Relaxed structures: CoNiSi4

One point defect at a time was put into CoNiSi4: Si vacancy; Co vacancy; Co-on-Ni antisite. The perfect cell has 24 atoms. Its lattice was held, and the atoms relaxed.

A neutral Co-on-Ni antisite in CoNiSi4 (P4/mmm), 24-atom cell, relaxed in PBEsol (VASP):
{"group": "I4/mmm", "cell": {"a": 7.55, "c": 10.647}, "sites": [["Co", "2a", 0, 0, 0], ["Co", "8f", 0.25, 0.25, 0.25], ["Ni", "2b", 0, 0, 0.5], ["Ni", "4c", 0, 0.5, 0], ["Si", "16n", 0, 0.2472, 0.1257], ["Si", "16n", 0, 0.2509, 0.3726]]}
